Computed properties of Al3B3N5As (Cm)

Al3B3N5As was derived from Al3B3N5P (Cm; itself made from BN by substitution) by replacing P by As.

How was it computed?
We optimised the atoms and lattice with plane-wave PBEsol in VASP, keeping the symmetry. We then ran the hybrid HSE06@PBE (GPAW) on the result.

Computing times, on virtual CPUs of a shared server
Method | k-points | One run
PBEsol (VASP) | 10×10×10 | not given
HSE06@PBE (GPAW) | 5×5×5 | 38 min on 4 CPUs
One run is the wall time to compute the 12-atom cell from scratch, at fixed geometry with those k-points, plus any analysis of its bands, orbitals and charges, which differs between methods.

A machine-learned potential finds that this structure, once disturbed, distorts and gains at least 113 meV per atom.

Where are the atoms?
The crystal is monoclinic (Cm). Its primitive cell in fractional coordinates:
a, b, c = 3.051, 7.72, 6.406 Å; α, β, γ = 59.47°, 103.78°, 101.4°
B 0.8972 0.9575 0.8368
B 0.2244 0.7176 0.7312
B 0.4947 0.3215 0.6678
N 0.33 0.8898 0.7702
N 0.4011 0.4152 0.387
N 0.6836 0.113 0.2542
N 0.9731 0.1902 0.756
N 0.9752 0.8263 0.1241
Al 0.8274 0.2825 0.3724
Al 0.106 0.058 0.154
Al 0.4211 0.6868 0.1554
As 0.6663 0.5417 0.7909

Al has 4 N at 1.76 to 2.18 Å.

What does the calculation predict?
Property | PBEsol | HSE06@PBE
Band gap (eV) | 1.09 | 1.87
Formation energy (eV/atom) | −0.714 | n/a
Volume per atom (Å³) | 10.47 | n/a
Harmonic-mean electron mass (m_e) | 0.536 | n/a
Harmonic-mean hole mass (m_e) | 0.57 | n/a

In PBEsol the gap is direct; the valence edge is mainly As p and N p; the conduction edge is mainly B p and N p. The machine-learned potential PET-MAD-S 1.6 has no result, as it relaxes the crystal to another structure.